Monoclinic MoPt2S5Te from first principles

This crystal was derived from ZrPt2Se5Te (Cm; itself made from PtSe2 by substitution) by replacing Zr by Mo, then replacing Se by S.

Structure relaxed by r2SCAN+rVV10 in the program VASP. Also run on that structure: the hybrid HSE06 (VASP) and MS-B86bl (VASP). Relaxed separately: rev-vdW-DF2 (VASP).

Computing times, on virtual CPUs of a shared Intel Xeon server
Method | k-points | One run
r2SCAN+rVV10 (VASP) | 5×5×4 | not given
rev-vdW-DF2 (VASP) | 5×5×4 | not given
r2SCAN (VASP) | 5×5×4 | not given
MS-B86bl (VASP) | 5×5×4 | not given
CAM-B3LYP (VASP) | 3×3×2 | not given
HSE06 (VASP) | 3×3×2 | not given
PBEsol+DMFT (w2dynamics) | 6×6×6 | 12 min on 8 CPUs
One run is the wall time to compute the 9-atom cell from scratch, at fixed geometry with those k-points, plus any analysis of its bands, orbitals and charges, which differs between methods. DMFT's k-points and times are for primitive cells, which can have fewer atoms, and one run covers its bands and all the iterations of its loop.

Spin-orbit coupling is left out of the properties listed below, though the crystal holds Pt and Te. The formation energy's elemental references include the S8 molecule. MS-B86bl is a meta-GGA “made simple”, meant for molecules on metals. MS-B86bl typically makes a semiconductor's gap 0.8 eV too narrow.

{"space_group": "Cm (No. 8)", "abc_angstrom": [5.992, 10.72, 6.161], "angles": [90, 107.09, 90], "sites": [["S", "4b", 0.3799, 0.3298, 0.2213], ["S", "4b", 0.4268, 0.1606, 0.7908], ["S", "2a", 0.9363, 0, 0.7254], ["Mo", "2a", 0.7405, 0, 0.9872], ["Te", "2a", 0.4168, 0, 0.2655], ["Pt", "4b", 0.1466, 0.1648, 0.9988]]}

Property | r2SCAN+rVV10 | HSE06 | rev-vdW-DF2 | MS-B86bl
Band gap (eV) | 0.31 | 0.82 | 0.13 | 0.36
Formation energy (eV/atom) | −0.433 | n/a | −0.404 | n/a
Volume per atom (Å³) | 21.02 | n/a | 20.81 | n/a
Harmonic-mean hole mass (m_e) | 0.82 | n/a | n/a | 0.91

In r2SCAN+rVV10 the gap is indirect; the conduction edge is mainly Pt d and S p. CAM-B3LYP typically makes a semiconductor's gap 2.5 eV too wide. The hybrid CAM-B3LYP in the program VASP disagrees on the band gap, giving 3.18 eV. The tight-binding model GFN1-xTB has no result, as its cell changes shape by over a third as it relaxes. Dynamical mean-field theory (PBEsol+DMFT in w2dynamics; U = 3.2 eV and J = 0.53 eV on Mo d; a static U of 3 eV on S p and 2 eV on Te p) describes the paramagnet at 600 K. Such results depend on U and J, and a gap is typically 0.6 eV off. The paramagnet is an insulator, whose states are 44% Mo d just below the gap and 32% just above. It has a gap of about 0.3 eV and no large unscreened d moment.